Relaxed structures: WMoSe3Te

In WMoSe3Te, one Mo atom in 4 was replaced by Cr or Sb. All runs used one cell of 24 atoms, in which the atoms and the lattice relaxed.

WMoSe3Te (P3m1), relaxed in r2SCAN+rVV10 (VASP):
{"group": "P3m1", "cell": {"a": 3.366, "c": 13.388}, "sites": [["Mo", "1a", 0, 0, 0.2546], ["Se", "1a", 0, 0, 0.617], ["Se", "1c", "2/3", "1/3", 0.1322], ["Se", "1c", "2/3", "1/3", 0.3773], ["Te", "1a", 0, 0, 0.8798], ["W", "1c", "2/3", "1/3", 0.739]]}

WMoSe3Te (P3m1), relaxed in LDA (SIESTA):
{"group": "P3m1", "cell": {"a": 3.331, "c": 12.953}, "sites": [["Mo", "1a", 0, 0, 0.2543], ["Se", "1a", 0, 0, 0.6113], ["Se", "1c", "2/3", "1/3", 0.1263], ["Se", "1c", "2/3", "1/3", 0.3826], ["Te", "1a", 0, 0, 0.8863], ["W", "1c", "2/3", "1/3", 0.7392]]}

Cr substituting for Mo in WMoSe3Te (P3m1), 1 in 4, relaxed in r2SCAN+rVV10 (VASP):
{"group": "P3m1", "cell": {"a": 6.711, "c": 13.356}, "sites": [["Cr", "1a", 0, 0, 0.7455], ["Mo", "3d", 0.0016, 0.5008, 0.7453], ["Se", "1a", 0, 0, 0.3834], ["Se", "1b", "1/3", "2/3", 0.6215], ["Se", "1b", "1/3", "2/3", 0.8689], ["Se", "3d", 0.3235, 0.1618, 0.6256], ["Se", "3d", 0.3238, 0.1619, 0.8649], ["Se", "3d", 0.5001, 0.0002, 0.3836], ["Te", "1a", 0, 0, 0.1197], ["Te", "3d", 0.5, 0.0001, 0.1195], ["W", "1b", "1/3", "2/3", 0.261], ["W", "3d", 0.3334, 0.1667, 0.261]]}

Cr substituting for Mo in WMoSe3Te (P3m1), 1 in 4, relaxed in rev-vdW-DF2 (VASP):
{"group": "P3m1", "cell": {"a": 6.704, "c": 13.261}, "sites": [["Cr", "1a", 0, 0, 0.7459], ["Mo", "3d", 0.0019, 0.501, 0.7457], ["Se", "1a", 0, 0, 0.3855], ["Se", "1b", "1/3", "2/3", 0.6196], ["Se", "1b", "1/3", "2/3", 0.8715], ["Se", "3d", 0.3234, 0.1617, 0.6239], ["Se", "3d", 0.3237, 0.1619, 0.8673], ["Se", "3d", 0.5001, 0.0002, 0.3857], ["Te", "1a", 0, 0, 0.1168], ["Te", "3d", 0.5001, 0.0001, 0.1166], ["W", "1b", "1/3", "2/3", 0.2607], ["W", "3d", 0.3334, 0.1667, 0.2607]]}

Cr substituting for Mo in WMoSe3Te (P3m1), 1 in 4, relaxed in LDA (SIESTA):
{"group": "P3m1", "cell": {"a": 6.641, "c": 12.912}, "sites": [["Cr", "1a", 0, 0, 0.7459], ["Mo", "3d", 0.002, 0.501, 0.7455], ["Se", "1a", 0, 0, 0.3894], ["Se", "1b", "1/3", "2/3", 0.6158], ["Se", "1b", "1/3", "2/3", 0.8749], ["Se", "3d", 0.3235, 0.1617, 0.6203], ["Se", "3d", 0.3239, 0.1619, 0.8707], ["Se", "3d", 0.5001, 0.0003, 0.3897], ["Te", "1a", 0, 0, 0.1131], ["Te", "3d", 0.5001, 0.0002, 0.1128], ["W", "1b", "1/3", "2/3", 0.261], ["W", "3d", 0.3334, 0.1667, 0.261]]}

Sb substituting for Mo in WMoSe3Te (P3m1), 1 in 4, relaxed in r2SCAN+rVV10 (VASP):
{"group": "P3m1", "cell": {"a": 6.922, "c": 13.176}, "sites": [["Mo", "3d", 0.5037, 0.0074, 0.7455], ["Sb", "1a", 0, 0, 0.7438], ["Se", "1a", 0, 0, 0.3824], ["Se", "1b", "1/3", "2/3", 0.6256], ["Se", "1b", "1/3", "2/3", 0.8654], ["Se", "3d", 0, 0.5, 0.3823], ["Se", "3d", 0.3519, 0.176, 0.8709], ["Se", "3d", 0.3537, 0.1768, 0.6194], ["Te", "1a", 0, 0, 0.121], ["Te", "3d", 0.0001, 0.5001, 0.1209], ["W", "1b", "1/3", "2/3", 0.2612], ["W", "3d", 0.3334, 0.1667, 0.2611]]}

Sb substituting for Mo in WMoSe3Te (P3m1), 1 in 4, relaxed in rev-vdW-DF2 (VASP):
{"group": "P3m1", "cell": {"a": 6.917, "c": 13.07}, "sites": [["Mo", "3d", 0.5035, 0.0071, 0.7461], ["Sb", "1a", 0, 0, 0.7441], ["Se", "1a", 0, 0, 0.3844], ["Se", "1b", "1/3", "2/3", 0.6241], ["Se", "1b", "1/3", "2/3", 0.8681], ["Se", "3d", 0, 0.5, 0.3842], ["Se", "3d", 0.3535, 0.1767, 0.8741], ["Se", "3d", 0.3558, 0.1779, 0.6172], ["Te", "1a", 0, 0, 0.1178], ["Te", "3d", 0.0002, 0.5001, 0.1179], ["W", "1b", "1/3", "2/3", 0.2608], ["W", "3d", 0.3333, 0.1666, 0.2607]]}

Sb substituting for Mo in WMoSe3Te (P3m1), 1 in 4, relaxed in LDA (SIESTA):
{"group": "P3m1", "cell": {"a": 6.855, "c": 12.744}, "sites": [["Mo", "3d", 0.5037, 0.0075, 0.7461], ["Sb", "1a", 0, 0, 0.7436], ["Se", "1a", 0, 0, 0.3881], ["Se", "1b", "1/3", "2/3", 0.6209], ["Se", "1b", "1/3", "2/3", 0.8713], ["Se", "3d", 0.0001, 0.5, 0.3879], ["Se", "3d", 0.3536, 0.1768, 0.8777], ["Se", "3d", 0.3564, 0.1782, 0.6134], ["Te", "1a", 0, 0, 0.1142], ["Te", "3d", 0.0003, 0.5001, 0.1144], ["W", "1b", "1/3", "2/3", 0.261], ["W", "3d", 0.3332, 0.1666, 0.2609]]}
